Relaxed structures: FeB2

In FeB2, every Fe atom was replaced by Mn, Os or Ir. Each began in the structure of FeB2, and the atoms and the lattice relaxed within its symmetry.

FeB2 (Pmmn), relaxed in optPBE-vdW (VASP):
{"group": "Pmmn", "origin": 2, "cell": {"a": 2.785, "b": 4.436, "c": 3.778}, "sites": [["B", "4e", 0.25, 0.0477, 0.6429], ["Fe", "2a", 0.25, 0.25, 0.1506]]}

MnB2 (Pmmn), spin-polarized, relaxed in r2SCAN (VASP):
{"group": "Pmmn", "origin": 2, "cell": {"a": 2.828, "b": 4.319, "c": 3.82}, "sites": [["B", "4e", 0.25, 0.0451, 0.6346], ["Mn", "2a", 0.25, 0.25, 0.1334]]}

MnB2 (Pmmn), spin-polarized, relaxed in PBEsol (VASP):
{"group": "Pmmn", "origin": 2, "cell": {"a": 2.764, "b": 4.332, "c": 3.807}, "sites": [["B", "4e", 0.25, 0.0471, 0.6353], ["Mn", "2a", 0.25, 0.25, 0.1331]]}

MnB2 (Pmmn), spin-polarized, relaxed in optPBE-vdW (VASP):
{"group": "Pmmn", "origin": 2, "cell": {"a": 2.793, "b": 4.394, "c": 3.846}, "sites": [["B", "4e", 0.25, 0.0488, 0.634], ["Mn", "2a", 0.25, 0.25, 0.134]]}

OsB2 (Pmmn), relaxed in r2SCAN (VASP):
{"group": "Pmmn", "origin": 2, "cell": {"a": 2.883, "b": 4.694, "c": 4.079}, "sites": [["B", "4e", 0.25, 0.0556, 0.6388], ["Os", "2a", 0.25, 0.25, 0.1563]]}

OsB2 (Pmmn), relaxed in optPBE-vdW (VASP):
{"group": "Pmmn", "origin": 2, "cell": {"a": 2.903, "b": 4.722, "c": 4.113}, "sites": [["B", "4e", 0.25, 0.0566, 0.6384], ["Os", "2a", 0.25, 0.25, 0.1556]]}

IrB2 (Pmmn), relaxed in r2SCAN (VASP):
{"group": "Pmmn", "origin": 2, "cell": {"a": 3.154, "b": 4.531, "c": 4.022}, "sites": [["B", "4e", 0.25, 0.0503, 0.6512], ["Ir", "2a", 0.25, 0.25, 0.1653]]}

IrB2 (Pmmn), relaxed in PBEsol (VASP):
{"group": "Pmmn", "origin": 2, "cell": {"a": 3.134, "b": 4.509, "c": 4.011}, "sites": [["B", "4e", 0.25, 0.0494, 0.6504], ["Ir", "2a", 0.25, 0.25, 0.1634]]}

IrB2 (Pmmn), relaxed in optPBE-vdW (VASP):
{"group": "Pmmn", "origin": 2, "cell": {"a": 3.166, "b": 4.564, "c": 4.061}, "sites": [["B", "4e", 0.25, 0.052, 0.6517], ["Ir", "2a", 0.25, 0.25, 0.1656]]}

OsB2 (Pmmn), held on the lattice of FeB2, relaxed in r2SCAN (VASP):
{"group": "Pmmn", "origin": 2, "cell": {"a": 2.769, "b": 4.389, "c": 3.742}, "sites": [["B", "4e", 0.25, 0.0513, 0.6311], ["Os", "2a", 0.25, 0.25, 0.1399]]}

OsB2 (Pmmn), held on the lattice of FeB2, relaxed in PBEsol (VASP):
{"group": "Pmmn", "origin": 2, "cell": {"a": 2.757, "b": 4.375, "c": 3.735}, "sites": [["B", "4e", 0.25, 0.0512, 0.6306], ["Os", "2a", 0.25, 0.25, 0.1382]]}

OsB2 (Pmmn), held on the lattice of FeB2, relaxed in optPBE-vdW (VASP):
{"group": "Pmmn", "origin": 2, "cell": {"a": 2.785, "b": 4.436, "c": 3.778}, "sites": [["B", "4e", 0.25, 0.0522, 0.6309], ["Os", "2a", 0.25, 0.25, 0.1396]]}
